Relaxed structures: KO3Cl

Shear strain was applied to KO3Cl between [001] and [100]. The strain is the decrease of the right angle between them, in hundredths of a radian. Only the atoms relaxed in the strained cells.

KO3Cl (Pnma), relaxed in r2SCAN (VASP):
{"group": "Pnma", "cell": {"a": 13.085, "b": 5.563, "c": 4.634}, "sites": [["Cl", "4c", 0.0862, 0.75, 0.9753], ["K", "4c", 0.1454, 0.25, 0.5195], ["O", "4c", 0.0586, 0.75, 0.6635], ["O", "8d", 0.1519, 0.5352, 0.0234]]}

KO3Cl (Pnma), relaxed in LDA (CP2K):
{"group": "Pnma", "cell": {"a": 12.699, "b": 5.434, "c": 4.515}, "sites": [["Cl", "4c", 0.0858, 0.75, 0.9774], ["K", "4c", 0.1452, 0.25, 0.5246], ["O", "4c", 0.0578, 0.75, 0.6537], ["O", "8d", 0.1539, 0.5279, 0.0282]]}

KO3Cl (Pnma), +2.25% shear strain between [001] and [100], relaxed in r2SCAN (VASP):
{"group": "P2_1/m", "cell": {"a": 4.634, "b": 5.563, "c": 13.09, "beta": 91.29}, "sites": [["Cl", "2e", 0.026, 0.25, 0.0855], ["Cl", "2e", 0.4714, 0.25, 0.5867], ["K", "2e", 0.0193, 0.75, 0.6465], ["K", "2e", 0.4831, 0.75, 0.1445], ["O", "2e", 0.1582, 0.25, 0.5583], ["O", "2e", 0.3372, 0.25, 0.0591], ["O", "4f", 0.0202, 0.5352, 0.849], ["O", "4f", 0.4776, 0.5352, 0.3475]]}

KO3Cl (Pnma), +2.25% shear strain between [001] and [100], relaxed in PBE (VASP):
{"group": "P2_1/m", "cell": {"a": 4.725, "b": 5.731, "c": 13.833, "beta": 91.29}, "sites": [["Cl", "2e", 0.0476, 0.25, 0.0903], ["Cl", "2e", 0.4485, 0.25, 0.5919], ["K", "2e", 0.0183, 0.25, 0.3515], ["K", "2e", 0.4816, 0.25, 0.8535], ["O", "2e", 0.1467, 0.25, 0.5549], ["O", "2e", 0.3473, 0.25, 0.0558], ["O", "4f", 0.0164, 0.0387, 0.1543], ["O", "4f", 0.4837, 0.0387, 0.6562]]}

KO3Cl (Pnma), +2.25% shear strain between [001] and [100], relaxed in LDA (CP2K):
{"group": "P2_1/m", "cell": {"a": 4.515, "b": 5.434, "c": 12.707, "beta": 91.29}, "sites": [["Cl", "2e", 0.0229, 0.25, 0.0854], ["Cl", "2e", 0.476, 0.25, 0.5861], ["K", "2e", 0.0264, 0.75, 0.6461], ["K", "2e", 0.4782, 0.75, 0.1444], ["O", "2e", 0.1507, 0.25, 0.5579], ["O", "2e", 0.3454, 0.25, 0.0583], ["O", "4f", 0.025, 0.528, 0.8466], ["O", "4f", 0.4693, 0.5279, 0.3457]]}

KO3Cl (Pnma), +4.5% shear strain between [001] and [100], relaxed in r2SCAN (VASP):
{"group": "P2_1/m", "cell": {"a": 4.634, "b": 5.563, "c": 13.092, "beta": 92.58}, "sites": [["Cl", "2e", 0.0201, 0.25, 0.0852], ["Cl", "2e", 0.4735, 0.25, 0.5877], ["K", "2e", 0.0226, 0.75, 0.6473], ["K", "2e", 0.4814, 0.75, 0.1432], ["O", "2e", 0.1593, 0.25, 0.5581], ["O", "2e", 0.3299, 0.25, 0.0593], ["O", "4f", 0.0226, 0.5352, 0.8494], ["O", "4f", 0.4735, 0.5352, 0.3462]]}

KO3Cl (Pnma), +4.5% shear strain between [001] and [100], relaxed in PBE (VASP):
{"group": "P2_1/m", "cell": {"a": 4.726, "b": 5.731, "c": 13.836, "beta": 92.58}, "sites": [["Cl", "2e", 0.0466, 0.25, 0.0894], ["Cl", "2e", 0.444, 0.25, 0.5927], ["K", "2e", 0.0201, 0.25, 0.3503], ["K", "2e", 0.481, 0.25, 0.8545], ["O", "2e", 0.1409, 0.25, 0.5547], ["O", "2e", 0.3457, 0.25, 0.0563], ["O", "4f", 0.017, 0.0387, 0.1532], ["O", "4f", 0.4815, 0.0387, 0.6572]]}

KO3Cl (Pnma), +4.5% shear strain between [001] and [100], relaxed in LDA (CP2K):
{"group": "P2_1/m", "cell": {"a": 4.516, "b": 5.434, "c": 12.71, "beta": 92.58}, "sites": [["Cl", "2e", 0.0224, 0.25, 0.0841], ["Cl", "2e", 0.4735, 0.25, 0.5867], ["K", "2e", 0.0263, 0.75, 0.6477], ["K", "2e", 0.4794, 0.75, 0.1433], ["O", "2e", 0.1472, 0.25, 0.5574], ["O", "2e", 0.3444, 0.25, 0.0585], ["O", "4f", 0.024, 0.5279, 0.8482], ["O", "4f", 0.4695, 0.5279, 0.3449]]}

KO3Cl (Pnma), +6.75% shear strain between [001] and [100], relaxed in r2SCAN (VASP):
{"group": "P2_1/m", "cell": {"a": 4.636, "b": 5.563, "c": 13.097, "beta": 93.87}, "sites": [["Cl", "2e", 0.0252, 0.25, 0.0842], ["Cl", "2e", 0.468, 0.25, 0.5885], ["K", "2e", 0.0199, 0.75, 0.6489], ["K", "2e", 0.4871, 0.75, 0.1425], ["O", "2e", 0.1527, 0.25, 0.558], ["O", "2e", 0.3347, 0.25, 0.0599], ["O", "4f", 0.0163, 0.5352, 0.8507], ["O", "4f", 0.4765, 0.5352, 0.3452]]}

KO3Cl (Pnma), +6.75% shear strain between [001] and [100], relaxed in PBE (VASP):
{"group": "P2_1/m", "cell": {"a": 4.727, "b": 5.731, "c": 13.84, "beta": 93.87}, "sites": [["Cl", "2e", 0.0439, 0.25, 0.0884], ["Cl", "2e", 0.441, 0.25, 0.5935], ["K", "2e", 0.0209, 0.25, 0.349], ["K", "2e", 0.4816, 0.25, 0.8556], ["O", "2e", 0.1368, 0.25, 0.5541], ["O", "2e", 0.3422, 0.25, 0.0566], ["O", "4f", 0.016, 0.0387, 0.152], ["O", "4f", 0.4805, 0.0387, 0.6582]]}

KO3Cl (Pnma), +6.75% shear strain between [001] and [100], relaxed in LDA (CP2K):
{"group": "P2_1/m", "cell": {"a": 4.517, "b": 5.434, "c": 12.714, "beta": 93.87}, "sites": [["Cl", "2e", 0.0211, 0.25, 0.0832], ["Cl", "2e", 0.4715, 0.25, 0.5878], ["K", "2e", 0.0267, 0.75, 0.6491], ["K", "2e", 0.48, 0.75, 0.1421], ["O", "2e", 0.1441, 0.25, 0.5573], ["O", "2e", 0.3425, 0.25, 0.059], ["O", "4f", 0.0236, 0.5279, 0.8494], ["O", "4f", 0.4692, 0.5279, 0.3435]]}
